Relaxed structures: VTa2NbC4

Films of VTa2NbC4 with (11-20) faces were cut to different thicknesses. Each has the bulk's composition, and bare surfaces. The in-plane lattice was held at the bulk's, and all atoms relaxed.

The (11-20) surface of VTa2NbC4 (R-3m), 4.6 Å film, relaxed in r2SCAN:
24
Lattice="10.2685 0.0014 0 -0.9474 5.3166 0 0 0 16.0996" pbc="T T F"
C 8.81 0.622 6.457
C 5.965 1.929 6.51
C 3.356 3.389 6.51
C 0.511 4.696 6.457
Ta 2.402 1.37 6.644
Nb -0.474 2.658 6.631
Ta 6.919 3.948 6.644
V 5.134 0.001 6.778
Nb 0 0 8.05
C 3.79 0.707 8.05
Ta 7.419 1.3 8.05
C 0.956 2.014 8.05
V 4.661 2.659 8.05
C 8.365 3.304 8.05
Ta 1.902 4.018 8.05
C 5.531 4.611 8.05
V 5.134 0.001 9.322
Ta 2.402 1.37 9.456
Nb -0.474 2.658 9.469
Ta 6.919 3.948 9.456
C 8.81 0.622 9.643
C 5.965 1.929 9.59
C 3.356 3.389 9.59
C 0.511 4.696 9.643

The (11-20) surface of VTa2NbC4 (R-3m), 4.6 Å film, relaxed in PBEsol:
24
Lattice="10.2004 -0.0001 0 -0.9419 5.2855 0 0 0 16.0996" pbc="T T F"
C 8.755 0.623 6.464
C 5.918 1.915 6.514
C 3.34 3.37 6.514
C 0.503 4.663 6.464
Ta 2.39 1.36 6.642
Nb -0.471 2.643 6.635
Ta 6.869 3.926 6.642
V 5.1 0 6.771
Nb 0 0 8.05
C 3.773 0.701 8.05
Ta 7.368 1.293 8.05
C 0.951 1.998 8.05
V 4.629 2.643 8.05
C 8.307 3.288 8.05
Ta 1.89 3.993 8.05
C 5.485 4.584 8.05
V 5.1 0 9.329
Ta 2.39 1.36 9.458
Nb -0.471 2.643 9.465
Ta 6.869 3.926 9.458
C 8.755 0.623 9.636
C 5.918 1.915 9.586
C 3.34 3.37 9.586
C 0.503 4.663 9.636

The (11-20) surface of VTa2NbC4 (R-3m), 6.2 Å film, relaxed in r2SCAN:
32
Lattice="10.2685 0.0014 0 -0.9474 5.3166 0 0 0 17.6494" pbc="T T F"
C 8.822 0.632 6.459
C 5.966 1.955 6.549
C 3.355 3.363 6.549
C 0.499 4.686 6.459
Ta 2.406 1.359 6.648
Nb -0.474 2.658 6.606
Ta 6.915 3.959 6.648
V 5.134 0.001 6.836
V 4.661 2.659 7.928
Nb 0 0 7.952
C 3.782 0.704 8.026
Ta 7.425 1.306 7.959
C 0.97 2.003 7.978
C 8.351 3.315 7.978
Ta 1.897 4.012 7.959
C 5.539 4.614 8.026
C 6.013 1.955 9.624
C 3.308 3.363 9.624
V 5.134 0.001 9.721
C 8.825 0.657 9.672
Ta 2.37 1.354 9.691
Nb -0.474 2.658 9.698
Ta 6.951 3.964 9.691
C 0.496 4.661 9.672
V 4.661 2.659 10.814
Nb 0 0 11.044
Ta 7.389 1.301 11.001
Ta 1.932 4.017 11.001
C 3.829 0.704 11.1
C 5.492 4.614 11.1
C 0.973 2.028 11.19
C 8.349 3.29 11.19

The (11-20) surface of VTa2NbC4 (R-3m), 6.2 Å film, relaxed in PBEsol:
32
Lattice="10.2004 -0.0001 0 -0.9419 5.2855 0 0 0 17.6494" pbc="T T F"
C 8.766 0.628 6.459
C 5.915 1.93 6.544
C 3.344 3.355 6.544
C 0.493 4.657 6.459
Nb -0.471 2.643 6.617
Ta 2.4 1.356 6.659
Ta 6.858 3.93 6.659
V 5.1 0 6.832
Nb 0 0 7.974
C 3.767 0.7 8.049
Ta 7.373 1.295 7.977
C 0.961 1.992 7.995
V 4.629 2.643 7.991
C 8.298 3.294 7.995
Ta 1.886 3.99 7.977
C 5.492 4.585 8.049
C 5.963 1.942 9.6
C 3.296 3.343 9.6
V 5.1 0 9.658
C 8.769 0.651 9.654
Ta 2.357 1.347 9.672
Nb -0.471 2.643 9.676
Ta 6.902 3.938 9.672
C 0.49 4.634 9.654
V 4.629 2.643 10.818
Nb 0 0 11.033
Ta 7.329 1.287 10.991
Ta 1.929 3.998 10.991
C 3.815 0.712 11.105
C 5.444 4.573 11.105
C 0.963 2.014 11.191
C 8.295 3.271 11.191

The (11-20) surface of VTa2NbC4 (R-3m), 7.7 Å film, relaxed in r2SCAN:
40
Lattice="10.2685 0.0014 0 -0.9474 5.3166 0 0 0 19.1993" pbc="T T F"
C 8.8 0.632 6.433
C 0.521 4.686 6.433
C 5.955 1.94 6.533
C 3.366 3.378 6.533
Nb -0.474 2.658 6.603
Ta 2.418 1.36 6.653
Ta 6.904 3.958 6.653
V 5.134 0.001 6.837
Nb 0 0 7.886
V 4.661 2.659 7.945
Ta 7.417 1.313 7.965
C 0.971 2.004 7.992
C 8.35 3.314 7.992
Ta 1.904 4.005 7.965
C 3.797 0.693 8.052
C 5.524 4.625 8.052
V 5.134 0.001 9.6
C 8.832 0.646 9.6
Ta 2.379 1.367 9.6
C 6.012 1.953 9.6
Nb -0.474 2.658 9.6
C 3.309 3.365 9.6
Ta 6.942 3.951 9.6
C 0.489 4.672 9.6
C 3.797 0.693 11.148
C 5.524 4.625 11.148
Ta 7.417 1.313 11.234
C 0.971 2.004 11.208
C 8.35 3.314 11.208
Ta 1.904 4.005 11.234
Nb 0 0 11.314
V 4.661 2.659 11.255
V 5.134 0.001 12.362
Ta 2.418 1.36 12.547
Ta 6.904 3.958 12.547
Nb -0.474 2.658 12.596
C 5.955 1.94 12.667
C 3.366 3.378 12.667
C 8.8 0.632 12.766
C 0.521 4.686 12.766

The (11-20) surface of VTa2NbC4 (R-3m), 7.7 Å film, relaxed in PBEsol:
40
Lattice="10.2004 -0.0001 0 -0.9419 5.2855 0 0 0 19.1993" pbc="T T F"
C 8.742 0.632 6.443
C 0.516 4.653 6.443
C 5.9 1.916 6.537
C 3.359 3.37 6.537
Nb -0.471 2.643 6.621
Ta 2.417 1.354 6.67
Ta 6.842 3.932 6.67
V 5.1 0 6.852
Nb 0 0 7.913
Ta 7.364 1.307 7.988
C 0.96 1.99 8.001
V 4.629 2.643 8.034
C 8.298 3.296 8.001
Ta 1.895 3.978 7.988
C 3.776 0.688 8.077
C 5.482 4.598 8.077
V 5.1 0 9.6
C 8.776 0.642 9.6
Ta 2.353 1.349 9.6
C 5.951 1.947 9.6
Nb -0.471 2.643 9.6
C 3.308 3.339 9.6
Ta 6.906 3.936 9.6
C 0.483 4.643 9.6
C 3.776 0.688 11.122
C 5.482 4.598 11.122
Ta 7.364 1.307 11.211
C 0.96 1.99 11.199
V 4.629 2.643 11.165
C 8.298 3.296 11.199
Ta 1.895 3.978 11.211
Nb 0 0 11.286
V 5.1 0 12.348
Ta 2.417 1.354 12.529
Ta 6.842 3.932 12.529
Nb -0.471 2.643 12.579
C 5.9 1.916 12.662
C 3.359 3.37 12.662
C 8.742 0.632 12.756
C 0.516 4.653 12.756
